Computed properties of LaPt4Si (Cmmm)

LaPt4Si was modelled from LaNi4Si (Cmmm) by replacing Ni by Pt.

Method
We optimised the atoms and lattice with plane-wave PBEsol in GPAW, keeping the symmetry. We then ran the hybrid HSE06 (VASP) on the result. For comparison we relaxed it with the machine-learned potential MACE-MPA-0.

Computing times, on virtual CPUs of a shared Intel Xeon server
Method | k-points | One run
PBEsol (GPAW) | 8×8×9 | 1.7 min on 8 CPUs
r2SCAN (VASP) | 8×8×9 | not given
v2-sregTM (VASP) | 8×8×9 | not given
HSE06 (VASP) | 6×6×8 | not given
MACE-MPA-0 | n/a | under 1 s on 1 CPU
One run is the wall time to compute the 6-atom cell from scratch, at fixed geometry with those k-points, plus any analysis of its bands, orbitals and charges, which differs between methods. HSE06 (VASP) takes its exact exchange from every second k-point along each axis.

A machine-learned potential finds that this structure, once disturbed, distorts and gains at least 18 meV per atom. Optical values are for the mean permittivity over polarisations, from direct transitions, broadened by 0.1 eV or more, and lack excitons, local fields and phonons. They have a k-mesh of their own (14×14×14), which can leave them a few per cent off. Free electrons have Gaussian fillings of 0.2 eV here, and an assumed damping of 0.1 eV. In tests on known metals, the reflectance of orange or red light was typically 5 points off, but up to 30 in coloured ones such as copper and gold. In tests on known crystals, the index and extinction at 193 nm were typically 0.1 off, and at times 0.6. HSE06 tends to make a metal's bands too wide and its moments too large, so a GGA is often nearer to measurement. The density of states is a broadened average over interpolated bands, and can be 20% or more from the value at the Fermi level itself.

Structure
The crystal is orthorhombic (Cmmm). Its primitive cell in JSON:
{"lattice_angstrom": [[2.8208, -4.3594, 0.0], [2.8208, 4.3594, 0.0], [0.0, 0.0, 4.3082]], "species": ["Si", "Pt", "Pt", "Pt", "Pt", "La"], "fractional": [[0.5, 0.5, 0.5], [0.0, 0.5, 0.5], [0.5, 0.0, 0.5], [0.6573, 0.3427, 0.0], [0.3427, 0.6573, 0.0], [0.0, 0.0, 0.0]]}

Properties
Property | Method and value
Formation energy (eV/atom) | PBEsol gives −0.910, MACE-MPA-0 gives −0.911
Volume per atom (Å³) | PBEsol gives 17.66, MACE-MPA-0 gives 18.31
Reflectance at 589 nm (%) | PBEsol gives 61.2
Refractive index at 589 nm | PBEsol gives 2.53
Extinction coefficient at 193 nm | PBEsol gives 1.62
Bulk modulus (GPa) | MACE-MPA-0 gives 169
Density of states at E_F (states/eV per atom) | PBEsol gives 0.45, HSE06 gives 0.35

It has no band gap in PBEsol, and the states at the Fermi level are mainly Pt d. It has none in HSE06 either.

Stability
At 0 K, PBEsol in the program VASP finds no imaginary vibration at the zone centre, though MACE-MPA-0 finds it unstable, with imaginary vibration in a supercell of 48 atoms (down to 32i cm⁻¹).